Relaxed structures: CuInAsCl

Biaxial strain was applied to CuInAsCl in the (100) plane. Positive strain is tensile. Indices refer to the conventional cell of the ordered crystal (I212121). The atoms and the rest of the lattice relaxed, so that the only stress is the imposed one.

CuInAsCl (I212121), -1% biaxial strain in the (100) plane, relaxed in PBEsol (GPAW):
{"group": "I2_12_12_1", "cell": {"a": 5.916, "b": 6.036, "c": 10.715}, "sites": [["As", "4a", 0.1884, 0.5, 0.25], ["Cl", "4b", 0.25, 0.0196, 0.5], ["Cu", "4c", 0, 0.25, 0.3778], ["In", "4c", 0, 0.25, 0.8384]]}

CuInAsCl (I212121), +1% biaxial strain in the (100) plane, relaxed in PBEsol (GPAW):
{"group": "I2_12_12_1", "cell": {"a": 5.768, "b": 6.158, "c": 10.931}, "sites": [["As", "4a", 0.1844, 0.5, 0.25], ["Cl", "4b", 0.25, 0.0206, 0.5], ["Cu", "4c", 0, 0.25, 0.3769], ["In", "4c", 0, 0.25, 0.8374]]}

CuInAsCl (I212121), +2% biaxial strain in the (100) plane, relaxed in PBEsol (GPAW):
{"group": "I2_12_12_1", "cell": {"a": 5.692, "b": 6.219, "c": 11.039}, "sites": [["As", "4a", 0.1821, 0.5, 0.25], ["Cl", "4b", 0.25, 0.0213, 0.5], ["Cu", "4c", 0, 0.25, 0.3766], ["In", "4c", 0, 0.25, 0.8368]]}

CuInAsCl (I212121), +2% biaxial strain in the (100) plane, other dimensions held, relaxed in PBEsol (GPAW):
{"group": "I2_12_12_1", "cell": {"a": 5.843, "b": 6.219, "c": 11.039}, "sites": [["As", "4a", 0.1869, 0.5, 0.25], ["Cl", "4b", 0.25, 0.0219, 0.5], ["Cu", "4c", 0, 0.25, 0.3736], ["In", "4c", 0, 0.25, 0.8376]]}
